Relaxed structures: Ba4Sn2Bi5

One point defect at a time was put into Ba4Sn2Bi5: Sn vacancy; O interstitial. The perfect cell has 33 atoms. Its lattice was held, and the atoms relaxed.

Ba4Sn2Bi5 (P-1), relaxed in PBEsol:
{"group": "P-1", "cell": {"a": 5.049, "b": 8.16, "c": 9.789, "alpha": 95.24, "beta": 90.0, "gamma": 90.0}, "sites": [["Ba", "2i", 0.0001, 0.7254, 0.8766], ["Ba", "2i", 0.0002, 0.2552, 0.5963], ["Bi", "1d", 0.5, 0, 0], ["Bi", "2i", 0.4993, 0.0439, 0.3353], ["Bi", "2i", 0.4998, 0.3569, 0.8676], ["Sn", "2i", 0.4991, 0.5851, 0.6334]]}

A neutral Sn vacancy in Ba4Sn2Bi5 (P-1), 33-atom cell, relaxed in PBEsol:
32
Lattice="8.1602 -5.0494 0.0355 -0.9367 5.0494 9.744 -8.1602 -10.0987 -0.0355" pbc="T T T"
Bi -0.012 -12.623 0.1
Bi -0.07 -7.624 0.135
Bi -3.02 -12.652 1.189
Ba -6.041 -10.086 1.241
Bi 5.156 -7.524 1.242
Ba 2.125 -5.024 1.192
Ba 2.124 -10.132 1.316
Bi -3.187 -7.604 1.252
Bi 0.258 -12.625 3.347
Bi 0.057 -7.539 3.381
Bi 0.062 -2.555 3.357
Sn 3.053 -7.558 3.582
Sn 3.059 -2.482 3.594
Ba -2.352 -10.171 3.812
Ba -2.45 -5.035 3.85
Ba 5.756 -5.011 3.914
Sn -4.067 -7.566 5.834
Ba 1.492 -5.071 5.841
Ba -6.688 -5.005 5.848
Ba 1.512 -0.007 5.842
Sn 4.166 -2.676 6.219
Sn -3.997 -2.432 6.161
Bi -1.15 -7.568 6.495
Bi -0.991 -2.534 6.486
Bi -0.993 2.537 6.479
Bi -5.873 -7.561 8.361
Ba 5.094 0.027 8.44
Ba -3.066 -5.06 8.461
Bi -6.036 -2.532 8.522
Bi 2.063 -2.537 8.511
Ba -3.052 -0.024 8.588
Bi -0.968 2.573 9.725

A neutral Sn vacancy in Ba4Sn2Bi5 (P-1), 33-atom cell, relaxed in r2SCAN:
32
Lattice="8.2745 -5.1581 0.0257 -0.9621 5.1581 9.8674 -8.2745 -10.3161 -0.0257" pbc="T T T"
Bi -0.016 -12.892 0.105
Bi -0.025 -7.776 0.176
Bi -3.023 -12.925 1.203
Ba -6.176 -10.319 1.229
Bi -3.26 -7.78 1.236
Bi 5.214 -7.695 1.19
Ba 2.158 -5.091 1.224
Ba 2.133 -10.363 1.321
Bi 0.227 -12.898 3.353
Bi 0.117 -7.688 3.437
Bi 0.138 -2.622 3.479
Sn 3.113 -7.786 3.643
Sn 3.125 -2.396 3.685
Ba -2.376 -10.356 3.847
Ba -2.467 -5.163 3.883
Ba 5.843 -5.139 3.901
Sn -4.13 -7.71 5.931
Ba 1.475 -5.19 5.937
Ba -6.812 -5.142 5.949
Ba 1.484 0.049 5.948
Sn -4.081 -2.46 6.247
Sn 4.188 -2.909 6.291
Bi -1.074 -2.587 6.482
Bi -1.209 -7.734 6.564
Bi -1.13 2.618 6.559
Bi -5.867 -7.703 8.495
Ba 5.162 0.042 8.529
Ba -3.079 -5.158 8.593
Bi 2.127 -2.542 8.633
Bi -6.113 -2.598 8.657
Ba -3.092 -0.068 8.731
Bi -1.049 2.609 9.792

A neutral O interstitial in Ba4Sn2Bi5 (P-1), 33-atom cell, relaxed in PBEsol:
34
Lattice="8.1602 -5.0494 0.0355 -0.9367 5.0494 9.744 -8.1602 -10.0987 -0.0355" pbc="T T T"
Ba -6.072 -10.168 1.119
Bi -3.048 -7.718 1.157
Ba 2.099 -5.042 1.166
Bi 5.101 -2.58 1.287
Ba 2.186 -10.165 1.373
Bi 5.053 -7.642 1.374
Bi 0.017 -12.768 3.277
Bi 0.127 -7.63 3.275
Bi 0.024 -2.593 3.268
Sn -5.094 -7.815 3.541
Sn 3.027 -7.122 3.634
O -5.045 -5.73 3.58
Sn 3.021 -2.524 3.583
Ba -2.378 -10.171 3.866
Ba -2.603 -5.177 3.896
Ba 5.736 -5.061 3.978
Ba -6.493 -5.166 5.58
Ba 1.453 -5.026 5.919
Ba 1.488 -0.059 5.885
Sn -4.015 -2.663 6.145
Sn -3.905 -7.789 6.225
Sn 4.18 -2.531 6.188
Bi -0.927 -7.691 6.482
Bi -1.045 -2.532 6.457
Bi -0.977 2.51 6.471
Bi -6.09 -2.588 8.426
Ba -3.048 -5.122 8.483
Bi 2.125 -2.573 8.531
Ba -3.082 -0.065 8.513
Bi 2.09 2.491 8.46
Ba 5.1 -0.091 8.626
Bi -0.949 -7.596 9.737
Bi -0.909 -2.582 9.737
Bi -0.967 2.45 9.74
